Relaxed structures: HfTiSb

In HfTiSb, one Sb atom in 8 was replaced by In, Sn or Bi. All runs used one cell of 24 atoms, in which the atoms and the lattice relaxed.

HfTiSb (P4/nmm), relaxed in r2SCAN+SOC:
{"group": "P4/nmm", "origin": 2, "cell": {"a": 3.914, "c": 7.853}, "sites": [["Hf", "2c", 0.25, 0.25, 0.37], ["Sb", "2c", 0.25, 0.25, 0.7432], ["Ti", "2a", 0.25, 0.75, 0]]}

In substituting for Sb in HfTiSb (P4/nmm), 1 in 8, relaxed in r2SCAN:
{"group": "I4mm", "cell": {"a": 7.84, "c": 15.715}, "sites": [["Hf", "2a", 0, 0, 0.1853], ["Hf", "2a", 0, 0, 0.685], ["Hf", "4b", 0, 0.5, 0.1849], ["Hf", "8c", 0.2493, 0.2493, 0.3152], ["In", "2a", 0, 0, 0.3713], ["Sb", "2a", 0, 0, 0.8716], ["Sb", "4b", 0, 0.5, 0.3718], ["Sb", "8c", 0.2497, 0.2497, 0.1282], ["Ti", "8d", 0, 0.2498, 0.9997], ["Ti", "8d", 0, 0.2503, 0.5003]]}

In substituting for Sb in HfTiSb (P4/nmm), 1 in 8, relaxed in PBEsol:
{"group": "I4mm", "cell": {"a": 7.771, "c": 15.59}, "sites": [["Hf", "2a", 0, 0, 0.1852], ["Hf", "2a", 0, 0, 0.6849], ["Hf", "4b", 0, 0.5, 0.1849], ["Hf", "8c", 0.2495, 0.2495, 0.3151], ["In", "2a", 0, 0, 0.3713], ["Sb", "2a", 0, 0, 0.8716], ["Sb", "4b", 0, 0.5, 0.3719], ["Sb", "8c", 0.2496, 0.2496, 0.1281], ["Ti", "8d", 0, 0.2498, 0.9997], ["Ti", "8d", 0, 0.2502, 0.5004]]}

Sn substituting for Sb in HfTiSb (P4/nmm), 1 in 8, relaxed in r2SCAN:
{"group": "I4mm", "cell": {"a": 7.832, "c": 15.734}, "sites": [["Hf", "2a", 0, 0, 0.1852], ["Hf", "2a", 0, 0, 0.6855], ["Hf", "4b", 0, 0.5, 0.1853], ["Hf", "8c", 0.2498, 0.2498, 0.3147], ["Sb", "2a", 0, 0, 0.8718], ["Sb", "4b", 0, 0.5, 0.3719], ["Sb", "8c", 0.2499, 0.2499, 0.1281], ["Sn", "2a", 0, 0, 0.3715], ["Ti", "8d", 0, 0.2499, 0.9999], ["Ti", "8d", 0, 0.2501, 0.5002]]}

Sn substituting for Sb in HfTiSb (P4/nmm), 1 in 8, relaxed in PBEsol:
{"group": "I4mm", "cell": {"a": 7.77, "c": 15.585}, "sites": [["Hf", "2a", 0, 0, 0.1847], ["Hf", "2a", 0, 0, 0.6848], ["Hf", "4b", 0, 0.5, 0.1848], ["Hf", "8c", 0.25, 0.25, 0.8152], ["Sb", "2a", 0, 0, 0.8719], ["Sb", "4b", 0, 0.5, 0.3719], ["Sb", "8c", 0.2498, 0.2498, 0.1281], ["Sn", "2a", 0, 0, 0.3715], ["Ti", "8d", 0, 0.2499, 0.9999], ["Ti", "8d", 0, 0.2501, 0.5003]]}

Bi substituting for Sb in HfTiSb (P4/nmm), 1 in 8, relaxed in r2SCAN:
{"group": "I4mm", "cell": {"a": 7.843, "c": 15.779}, "sites": [["Bi", "2a", 0, 0, 0.3702], ["Hf", "2a", 0, 0, 0.1816], ["Hf", "2a", 0, 0, 0.6861], ["Hf", "4b", 0, 0.5, 0.1851], ["Hf", "8c", 0.2461, 0.2461, 0.8139], ["Sb", "2a", 0, 0, 0.8734], ["Sb", "4b", 0, 0.5, 0.3718], ["Sb", "8c", 0.2497, 0.2497, 0.6282], ["Ti", "8d", 0, 0.2504, 0.0004], ["Ti", "8d", 0, 0.2516, 0.5012]]}

Bi substituting for Sb in HfTiSb (P4/nmm), 1 in 8, relaxed in PBEsol:
{"group": "I4mm", "cell": {"a": 7.782, "c": 15.624}, "sites": [["Bi", "2a", 0, 0, 0.3702], ["Hf", "2a", 0, 0, 0.181], ["Hf", "2a", 0, 0, 0.6856], ["Hf", "4b", 0, 0.5, 0.1846], ["Hf", "8c", 0.246, 0.246, 0.8144], ["Sb", "2a", 0, 0, 0.8735], ["Sb", "4b", 0, 0.5, 0.3719], ["Sb", "8c", 0.2498, 0.2498, 0.6282], ["Ti", "8d", 0, 0.2503, 0.0004], ["Ti", "8d", 0, 0.2518, 0.5012]]}

Bi substituting for Sb in HfTiSb (P4/nmm), 1 in 8, relaxed in r2SCAN+SOC:
{"group": "I4mm", "cell": {"a": 7.84, "c": 15.763}, "sites": [["Bi", "2a", 0, 0, 0.3701], ["Hf", "2a", 0, 0, 0.1817], ["Hf", "2a", 0, 0, 0.686], ["Hf", "4b", 0, 0.5, 0.1852], ["Hf", "8c", 0.2462, 0.2462, 0.8139], ["Sb", "2a", 0, 0, 0.8731], ["Sb", "4b", 0, 0.5, 0.3717], ["Sb", "8c", 0.2498, 0.2498, 0.6284], ["Ti", "8d", 0, 0.2504, 0.0004], ["Ti", "8d", 0, 0.2516, 0.5012]]}
